Relaxed structures: Ba3HfZrTiO9

Biaxial strain was applied to Ba3HfZrTiO9 in the (0001) plane. Positive strain is tensile. The atoms and the rest of the lattice relaxed, so that the only stress is the imposed one.

Ba3HfZrTiO9 (P3m1), relaxed in HSE06 (our DFT code):
{"group": "P3m1", "cell": {"a": 5.813, "c": 7.126}, "sites": [["Ba", "1a", 0, 0, 0.997], ["Ba", "1b", "1/3", "2/3", 0.3335], ["Ba", "1c", "2/3", "1/3", 0.6698], ["Hf", "1a", 0, 0, 0.506], ["O", "3d", 0.011, 0.5055, 0.9928], ["O", "3d", 0.1717, 0.3433, 0.6731], ["O", "3d", 0.3326, 0.1663, 0.3338], ["Ti", "1b", "1/3", "2/3", 0.8329], ["Zr", "1c", "2/3", "1/3", 0.1615]]}

Ba3HfZrTiO9 (P3m1), relaxed in vdW-DF2 (VASP):
{"group": "P3m1", "cell": {"a": 5.952, "c": 7.296}, "sites": [["Ba", "1a", 0, 0, 0.9965], ["Ba", "1b", "1/3", "2/3", 0.3338], ["Ba", "1c", "2/3", "1/3", 0.6703], ["Hf", "1a", 0, 0, 0.5051], ["O", "3d", 0.0101, 0.5051, 0.9932], ["O", "3d", 0.1707, 0.3415, 0.6719], ["O", "3d", 0.3317, 0.1658, 0.3344], ["Ti", "1b", "1/3", "2/3", 0.8326], ["Zr", "1c", "2/3", "1/3", 0.163]]}

Ba3HfZrTiO9 (P3m1), relaxed in optB88-vdW (CP2K):
{"group": "P3m1", "cell": {"a": 5.866, "c": 7.189}, "sites": [["Ba", "1a", 0, 0, 0.9969], ["Ba", "1b", "1/3", "2/3", 0.3331], ["Ba", "1c", "2/3", "1/3", 0.6688], ["Hf", "1a", 0, 0, 0.5054], ["O", "3d", 0.0106, 0.5053, 0.9931], ["O", "3d", 0.1704, 0.3407, 0.6717], ["O", "3d", 0.3308, 0.1654, 0.3359], ["Ti", "1b", "1/3", "2/3", 0.8312], ["Zr", "1c", "2/3", "1/3", 0.1623]]}

Ba3HfZrTiO9 (P3m1), -1% biaxial strain in the (0001) plane, relaxed in HSE06 (our DFT code):
{"group": "P3m1", "cell": {"a": 5.755, "c": 7.174}, "sites": [["Ba", "1a", 0, 0, 0.9964], ["Ba", "1b", "1/3", "2/3", 0.3335], ["Ba", "1c", "2/3", "1/3", 0.6704], ["Hf", "1a", 0, 0, 0.5061], ["O", "3d", 0.0108, 0.5054, 0.9924], ["O", "3d", 0.1716, 0.3432, 0.6735], ["O", "3d", 0.3327, 0.1663, 0.3339], ["Ti", "1b", "1/3", "2/3", 0.8329], ["Zr", "1c", "2/3", "1/3", 0.1614]]}

Ba3HfZrTiO9 (P3m1), -1% biaxial strain in the (0001) plane, relaxed in PBEsol (our DFT code):
{"group": "P3m1", "cell": {"a": 5.739, "c": 7.156}, "sites": [["Ba", "1a", 0, 0, 0.9966], ["Ba", "1b", "1/3", "2/3", 0.3335], ["Ba", "1c", "2/3", "1/3", 0.6701], ["Hf", "1a", 0, 0, 0.5063], ["O", "3d", 0.0106, 0.5053, 0.9926], ["O", "3d", 0.1714, 0.3427, 0.6732], ["O", "3d", 0.3324, 0.1662, 0.3342], ["Ti", "1b", "1/3", "2/3", 0.8326], ["Zr", "1c", "2/3", "1/3", 0.1612]]}

Ba3HfZrTiO9 (P3m1), -1% biaxial strain in the (0001) plane, relaxed in r2SCAN (our DFT code):
{"group": "P3m1", "cell": {"a": 5.77, "c": 7.193}, "sites": [["Ba", "1a", 0, 0, 0.9964], ["Ba", "1b", "1/3", "2/3", 0.3337], ["Ba", "1c", "2/3", "1/3", 0.6701], ["Hf", "1a", 0, 0, 0.5061], ["O", "3d", 0.0106, 0.5053, 0.9925], ["O", "3d", 0.1713, 0.3425, 0.6729], ["O", "3d", 0.3321, 0.1661, 0.3343], ["Ti", "1b", "1/3", "2/3", 0.8326], ["Zr", "1c", "2/3", "1/3", 0.1617]]}

Ba3HfZrTiO9 (P3m1), -1% biaxial strain in the (0001) plane, relaxed in vdW-DF2 (VASP):
{"group": "P3m1", "cell": {"a": 5.893, "c": 7.342}, "sites": [["Ba", "1a", 0, 0, 0.9959], ["Ba", "1b", "1/3", "2/3", 0.3338], ["Ba", "1c", "2/3", "1/3", 0.6708], ["Hf", "1a", 0, 0, 0.5052], ["O", "3d", 0.01, 0.505, 0.9929], ["O", "3d", 0.1707, 0.3415, 0.6722], ["O", "3d", 0.3318, 0.1659, 0.3345], ["Ti", "1b", "1/3", "2/3", 0.8325], ["Zr", "1c", "2/3", "1/3", 0.1628]]}

Ba3HfZrTiO9 (P3m1), -1% biaxial strain in the (0001) plane, relaxed in optB88-vdW (CP2K):
{"group": "P3m1", "cell": {"a": 5.807, "c": 7.234}, "sites": [["Ba", "1a", 0, 0, 0.9964], ["Ba", "1b", "1/3", "2/3", 0.3331], ["Ba", "1c", "2/3", "1/3", 0.6692], ["Hf", "1a", 0, 0, 0.5055], ["O", "3d", 0.0105, 0.5053, 0.9929], ["O", "3d", 0.1703, 0.3407, 0.672], ["O", "3d", 0.331, 0.1655, 0.336], ["Ti", "1b", "1/3", "2/3", 0.8311], ["Zr", "1c", "2/3", "1/3", 0.1621]]}

Ba3HfZrTiO9 (P3m1), +1% biaxial strain in the (0001) plane, relaxed in HSE06 (our DFT code):
{"group": "P3m1", "cell": {"a": 5.871, "c": 7.081}, "sites": [["Ba", "1a", 0, 0, 0.9976], ["Ba", "1b", "1/3", "2/3", 0.3335], ["Ba", "1c", "2/3", "1/3", 0.6693], ["Hf", "1a", 0, 0, 0.5059], ["O", "3d", 0.0112, 0.5056, 0.9931], ["O", "3d", 0.1717, 0.3434, 0.6728], ["O", "3d", 0.3326, 0.1663, 0.3338], ["Ti", "1b", "1/3", "2/3", 0.8331], ["Zr", "1c", "2/3", "1/3", 0.1616]]}

Ba3HfZrTiO9 (P3m1), +1% biaxial strain in the (0001) plane, relaxed in PBEsol (our DFT code):
{"group": "P3m1", "cell": {"a": 5.854, "c": 7.057}, "sites": [["Ba", "1a", 0, 0, 0.998], ["Ba", "1b", "1/3", "2/3", 0.3333], ["Ba", "1c", "2/3", "1/3", 0.6688], ["Hf", "1a", 0, 0, 0.5062], ["O", "3d", 0.011, 0.5055, 0.9933], ["O", "3d", 0.1715, 0.3429, 0.6726], ["O", "3d", 0.3322, 0.1661, 0.3341], ["Ti", "1b", "1/3", "2/3", 0.8327], ["Zr", "1c", "2/3", "1/3", 0.1614]]}

Ba3HfZrTiO9 (P3m1), +1% biaxial strain in the (0001) plane, relaxed in r2SCAN (our DFT code):
{"group": "P3m1", "cell": {"a": 5.887, "c": 7.099}, "sites": [["Ba", "1a", 0, 0, 0.9976], ["Ba", "1b", "1/3", "2/3", 0.3337], ["Ba", "1c", "2/3", "1/3", 0.6692], ["Hf", "1a", 0, 0, 0.5059], ["O", "3d", 0.011, 0.5055, 0.9932], ["O", "3d", 0.1713, 0.3426, 0.6723], ["O", "3d", 0.332, 0.166, 0.3342], ["Ti", "1b", "1/3", "2/3", 0.8328], ["Zr", "1c", "2/3", "1/3", 0.162]]}

Ba3HfZrTiO9 (P3m1), +1% biaxial strain in the (0001) plane, relaxed in vdW-DF2 (VASP):
{"group": "P3m1", "cell": {"a": 6.012, "c": 7.254}, "sites": [["Ba", "1a", 0, 0, 0.997], ["Ba", "1b", "1/3", "2/3", 0.334], ["Ba", "1c", "2/3", "1/3", 0.6699], ["Hf", "1a", 0, 0, 0.5051], ["O", "3d", 0.0103, 0.5051, 0.9935], ["O", "3d", 0.1707, 0.3414, 0.6715], ["O", "3d", 0.3316, 0.1658, 0.3343], ["Ti", "1b", "1/3", "2/3", 0.8329], ["Zr", "1c", "2/3", "1/3", 0.1632]]}

Ba3HfZrTiO9 (P3m1), +1% biaxial strain in the (0001) plane, relaxed in optB88-vdW (CP2K):
{"group": "P3m1", "cell": {"a": 5.924, "c": 7.147}, "sites": [["Ba", "1a", 0, 0, 0.9974], ["Ba", "1b", "1/3", "2/3", 0.3331], ["Ba", "1c", "2/3", "1/3", 0.6685], ["Hf", "1a", 0, 0, 0.5053], ["O", "3d", 0.0107, 0.5054, 0.9934], ["O", "3d", 0.1703, 0.3407, 0.6715], ["O", "3d", 0.3307, 0.1654, 0.3358], ["Ti", "1b", "1/3", "2/3", 0.8313], ["Zr", "1c", "2/3", "1/3", 0.1624]]}

Ba3HfZrTiO9 (P3m1), +2% biaxial strain in the (0001) plane, relaxed in HSE06 (our DFT code):
{"group": "P3m1", "cell": {"a": 5.929, "c": 7.039}, "sites": [["Ba", "1a", 0, 0, 0.9981], ["Ba", "1b", "1/3", "2/3", 0.3337], ["Ba", "1c", "2/3", "1/3", 0.6689], ["Hf", "1a", 0, 0, 0.5058], ["O", "3d", 0.0114, 0.5057, 0.9934], ["O", "3d", 0.1717, 0.3434, 0.6725], ["O", "3d", 0.3325, 0.1663, 0.3336], ["Ti", "1b", "1/3", "2/3", 0.8333], ["Zr", "1c", "2/3", "1/3", 0.1619]]}

Ba3HfZrTiO9 (P3m1), +2% biaxial strain in the (0001) plane, relaxed in PBEsol (our DFT code):
{"group": "P3m1", "cell": {"a": 5.912, "c": 7.012}, "sites": [["Ba", "1a", 0, 0, 0.9985], ["Ba", "1b", "1/3", "2/3", 0.3333], ["Ba", "1c", "2/3", "1/3", 0.6684], ["Hf", "1a", 0, 0, 0.5061], ["O", "3d", 0.0111, 0.5055, 0.9936], ["O", "3d", 0.1715, 0.343, 0.6722], ["O", "3d", 0.3321, 0.1661, 0.334], ["Ti", "1b", "1/3", "2/3", 0.8327], ["Zr", "1c", "2/3", "1/3", 0.1615]]}

Ba3HfZrTiO9 (P3m1), +2% biaxial strain in the (0001) plane, relaxed in r2SCAN (our DFT code):
{"group": "P3m1", "cell": {"a": 5.945, "c": 7.057}, "sites": [["Ba", "1a", 0, 0, 0.9981], ["Ba", "1b", "1/3", "2/3", 0.3338], ["Ba", "1c", "2/3", "1/3", 0.6688], ["Hf", "1a", 0, 0, 0.5058], ["O", "3d", 0.0112, 0.5056, 0.9935], ["O", "3d", 0.1713, 0.3426, 0.6719], ["O", "3d", 0.3319, 0.1659, 0.334], ["Ti", "1b", "1/3", "2/3", 0.833], ["Zr", "1c", "2/3", "1/3", 0.1622]]}

Ba3HfZrTiO9 (P3m1), +2% biaxial strain in the (0001) plane, relaxed in vdW-DF2 (VASP):
{"group": "P3m1", "cell": {"a": 6.071, "c": 7.213}, "sites": [["Ba", "1a", 0, 0, 0.9975], ["Ba", "1b", "1/3", "2/3", 0.3343], ["Ba", "1c", "2/3", "1/3", 0.6697], ["Hf", "1a", 0, 0, 0.5051], ["O", "3d", 0.0105, 0.5052, 0.9936], ["O", "3d", 0.1706, 0.3412, 0.6711], ["O", "3d", 0.3315, 0.1658, 0.3341], ["Ti", "1b", "1/3", "2/3", 0.8334], ["Zr", "1c", "2/3", "1/3", 0.1637]]}

Ba3HfZrTiO9 (P3m1), +2% biaxial strain in the (0001) plane, relaxed in optB88-vdW (CP2K):
{"group": "P3m1", "cell": {"a": 5.983, "c": 7.107}, "sites": [["Ba", "1a", 0, 0, 0.9978], ["Ba", "1b", "1/3", "2/3", 0.3331], ["Ba", "1c", "2/3", "1/3", 0.6682], ["Hf", "1a", 0, 0, 0.5052], ["O", "3d", 0.0107, 0.5054, 0.9937], ["O", "3d", 0.1703, 0.3406, 0.6713], ["O", "3d", 0.3306, 0.1653, 0.3357], ["Ti", "1b", "1/3", "2/3", 0.8314], ["Zr", "1c", "2/3", "1/3", 0.1625]]}

Ba3HfZrTiO9 (P3m1), +2% biaxial strain in the (0001) plane, other dimensions held, relaxed in HSE06 (our DFT code):
{"group": "P3m1", "cell": {"a": 5.929, "c": 7.126}, "sites": [["Ba", "1a", 0, 0, 0.9971], ["Ba", "1b", "1/3", "2/3", 0.3341], ["Ba", "1c", "2/3", "1/3", 0.67], ["Hf", "1a", 0, 0, 0.5056], ["O", "3d", 0.0112, 0.5056, 0.993], ["O", "3d", 0.1715, 0.3431, 0.6725], ["O", "3d", 0.3326, 0.1663, 0.3335], ["Ti", "1b", "1/3", "2/3", 0.8337], ["Zr", "1c", "2/3", "1/3", 0.1626]]}

Ba3HfZrTiO9 (P3m1), +2% biaxial strain in the (0001) plane, other dimensions held, relaxed in PBEsol (our DFT code):
{"group": "P3m1", "cell": {"a": 5.912, "c": 7.105}, "sites": [["Ba", "1a", 0, 0, 0.9974], ["Ba", "1b", "1/3", "2/3", 0.3336], ["Ba", "1c", "2/3", "1/3", 0.6694], ["Hf", "1a", 0, 0, 0.5057], ["O", "3d", 0.0107, 0.5054, 0.9933], ["O", "3d", 0.1713, 0.3426, 0.6723], ["O", "3d", 0.3322, 0.1661, 0.334], ["Ti", "1b", "1/3", "2/3", 0.8329], ["Zr", "1c", "2/3", "1/3", 0.162]]}

Ba3HfZrTiO9 (P3m1), +2% biaxial strain in the (0001) plane, other dimensions held, relaxed in r2SCAN (our DFT code):
{"group": "P3m1", "cell": {"a": 5.945, "c": 7.145}, "sites": [["Ba", "1a", 0, 0, 0.9971], ["Ba", "1b", "1/3", "2/3", 0.3342], ["Ba", "1c", "2/3", "1/3", 0.6698], ["Hf", "1a", 0, 0, 0.5056], ["O", "3d", 0.0109, 0.5055, 0.9932], ["O", "3d", 0.1711, 0.3422, 0.6719], ["O", "3d", 0.3319, 0.166, 0.334], ["Ti", "1b", "1/3", "2/3", 0.8333], ["Zr", "1c", "2/3", "1/3", 0.1628]]}

Ba3HfZrTiO9 (P3m1), +2% biaxial strain in the (0001) plane, other dimensions held, relaxed in vdW-DF2 (VASP):
{"group": "P3m1", "cell": {"a": 6.071, "c": 7.296}, "sites": [["Ba", "1a", 0, 0, 0.9969], ["Ba", "1b", "1/3", "2/3", 0.3359], ["Ba", "1c", "2/3", "1/3", 0.6709], ["Hf", "1a", 0, 0, 0.5055], ["O", "3d", 0.0105, 0.5053, 0.993], ["O", "3d", 0.1703, 0.3405, 0.6705], ["O", "3d", 0.3316, 0.1658, 0.3335], ["Ti", "1b", "1/3", "2/3", 0.8348], ["Zr", "1c", "2/3", "1/3", 0.165]]}

Ba3HfZrTiO9 (P3m1), +2% biaxial strain in the (0001) plane, other dimensions held, relaxed in optB88-vdW (CP2K):
{"group": "P3m1", "cell": {"a": 5.983, "c": 7.189}, "sites": [["Ba", "1a", 0, 0, 0.9969], ["Ba", "1b", "1/3", "2/3", 0.3333], ["Ba", "1c", "2/3", "1/3", 0.6688], ["Hf", "1a", 0, 0, 0.5049], ["O", "3d", 0.0106, 0.5053, 0.9935], ["O", "3d", 0.1701, 0.3402, 0.6713], ["O", "3d", 0.3307, 0.1654, 0.3357], ["Ti", "1b", "1/3", "2/3", 0.8317], ["Zr", "1c", "2/3", "1/3", 0.163]]}
